Relaxed structures: SiC

Hydrostatic pressure was applied to SiC. The atoms and the lattice relaxed at each pressure.

SiC (P63mc), at 2.5 GPa, relaxed in r2SCAN (VASP):
{"group": "P6_3mc", "cell": {"a": 3.067, "c": 20.059}, "sites": [["C", "2a", 0, 0, 0.0939], ["C", "2b", "1/3", "2/3", 0.2187], ["C", "2b", "1/3", "2/3", 0.4689], ["C", "2b", "1/3", "2/3", 0.8441], ["Si", "2a", 0, 0, 0.0001], ["Si", "2b", "1/3", "2/3", 0.125], ["Si", "2b", "1/3", "2/3", 0.3752], ["Si", "2b", "1/3", "2/3", 0.7501]]}

SiC (P63mc), at 7.5 GPa, relaxed in r2SCAN (VASP):
{"group": "P6_3mc", "cell": {"a": 3.046, "c": 19.923}, "sites": [["C", "2a", 0, 0, 0.0939], ["C", "2b", "1/3", "2/3", 0.2187], ["C", "2b", "1/3", "2/3", 0.4689], ["C", "2b", "1/3", "2/3", 0.8441], ["Si", "2a", 0, 0, 0.0001], ["Si", "2b", "1/3", "2/3", 0.125], ["Si", "2b", "1/3", "2/3", 0.3752], ["Si", "2b", "1/3", "2/3", 0.7501]]}
